Monoclinic Ni10SnGe from first principles

This crystal was derived from Ni5Si (Cmmm) by replacing Si by Sn, then replacing 50% of the Sn by Ge in an ordered pattern.

The geometry is from r2SCAN (our DFT code, 500 eV cutoff) under symmetry constraints. Values from the hybrid HSE06 (our DFT code) and PBEsol (our DFT code) follow a separate relaxation.

Computing times, on virtual CPUs of a shared AMD EPYC server
Method | k-points | One run
r2SCAN (our DFT code) | 6×6×6 | 3.8 min on 2 CPUs
PBEsol (our DFT code) | 6×6×6 | 2.7 min on 1 CPU
r2SCAN (our DFT code, second run) | 6×6×6 | 77 s on 2 CPUs
r2SCAN-L (VASP) | 6×6×6 | not given
HSE06 (our DFT code) | 6×6×6 | 2.8 min on 16 CPUs
PBEsol+DMFT (w2dynamics) | 8×8×6 | not given
One run is the wall time to compute the 12-atom cell from scratch, at fixed geometry with those k-points, plus any analysis of its bands, orbitals and charges, which differs between methods. DMFT's k-points and times are for primitive cells, which can have fewer atoms, and one run covers its bands and all the iterations of its loop.

r2SCAN tends to overstate a metal's moments. HSE06 tends to make a metal's bands too wide and its moments too large, so a GGA is often nearer to measurement. The spins were started parallel, and another order may lie lower.

Formation energy (eV/atom): r2SCAN gives −0.070, PBEsol gives −0.142
Spin moment per atom (μB): r2SCAN gives 0.36, HSE06 gives 0.54, PBEsol gives 0.13
Volume per atom (Å³): r2SCAN gives 11.42, PBEsol gives 11.25
Bulk modulus (GPa): PBEsol gives 210

It has no band gap in r2SCAN, and the states at the Fermi level are mainly Ni d. It has none in HSE06 either. The hybrid HISS in our DFT code has no result, as it relaxes the crystal to another structure. Dynamical mean-field theory (PBEsol+DMFT in w2dynamics; U = 8.5 eV and J = 0.93 eV on Ni d) describes the paramagnet at 600 K. Such results depend on U and J. The paramagnet is a Fermi liquid. It has a mass enhancement of 1.8 and no large unscreened d moment.

At 0 K, r2SCAN finds no imaginary vibration at the zone centre. Its r2SCAN energy of mixing from Ni5Sn and Ni5Ge in the Cmmm structure is +5 meV/atom.

The crystal is monoclinic (C2/m). Its primitive cell in extended XYZ format, in Å:
12
Lattice="3.6274 0.0031 3.583 -3.6274 -0.0031 3.583 1.8093 -5.2693 0" pbc="T T T"
Ge 1.814 0.002 1.791
Sn -1.814 -0.002 1.791
Ni 0 0 0
Ni 0 0 3.583
Ni -1.818 -1.813 3.625
Ni 1.81 -1.809 3.541
Ni 0 -3.46 3.625
Ni 3.627 -3.457 3.541
Ni 1.858 -3.511 1.791
Ni 1.77 -3.461 5.374
Ni -0.049 -1.759 5.374
Ni 0.039 -1.809 1.791